Relaxed structures: Fe2CrMn

In Fe2CrMn, a fraction x of the Cr atoms was replaced by Mo. Every composition used one cell of 12 atoms with 3 of these sites, and the atoms and the lattice relaxed.

Fe2CrMn (Immm), spin-polarized, relaxed in PBEsol:
{"group": "Immm", "cell": {"a": 3.938, "b": 3.941, "c": 5.574}, "sites": [["Cr", "2a", 0, 0, 0], ["Fe", "4j", 0, 0.5, 0.25], ["Mn", "2c", 0, 0, 0.5]]}

Fe2CrMn (Immm), spin-polarized, relaxed in r2SCAN (doubtful):
{"group": "Immm", "cell": {"a": 4.104, "b": 4.106, "c": 5.82}, "sites": [["Cr", "2a", 0, 0, 0], ["Fe", "4j", 0, 0.5, 0.2498], ["Mn", "2c", 0, 0, 0.5]]}

Fe6Cr2MoMn3 (Immm), spin-polarized, relaxed in r2SCAN (doubtful):
{"group": "Immm", "cell": {"a": 4.135, "b": 5.83, "c": 12.375}, "sites": [["Cr", "4i", 0, 0, 0.3327], ["Fe", "4h", 0, 0.2455, 0.5], ["Fe", "8l", 0, 0.2522, 0.1682], ["Mn", "2d", 0, 0.5, 0], ["Mn", "4j", 0, 0.5, 0.3342], ["Mo", "2a", 0, 0, 0]]}

Fe6CrMo2Mn3 (Immm), spin-polarized, relaxed in r2SCAN (doubtful):
{"group": "Immm", "cell": {"a": 4.128, "b": 5.839, "c": 12.4}, "sites": [["Cr", "2a", 0, 0, 0], ["Fe", "4h", 0, 0.2544, 0.5], ["Fe", "8l", 0, 0.2474, 0.1649], ["Mn", "2d", 0, 0.5, 0], ["Mn", "4j", 0, 0.5, 0.3329], ["Mo", "4i", 0, 0, 0.3334]]}

Fe2MoMn (Immm), spin-polarized, relaxed in PBEsol:
{"group": "Immm", "cell": {"a": 4.069, "b": 4.071, "c": 5.76}, "sites": [["Fe", "4j", 0, 0.5, 0.25], ["Mn", "2c", 0, 0, 0.5], ["Mo", "2a", 0, 0, 0]]}

Fe2MoMn (started in Immm), spin-polarized, relaxed in r2SCAN (doubtful):
{"group": "Fm-3m", "cell": {"a": 5.847}, "sites": [["Fe", "8c", 0.25, 0.25, 0.25], ["Mn", "4b", 0, 0, 0.5], ["Mo", "4a", 0, 0, 0]]}
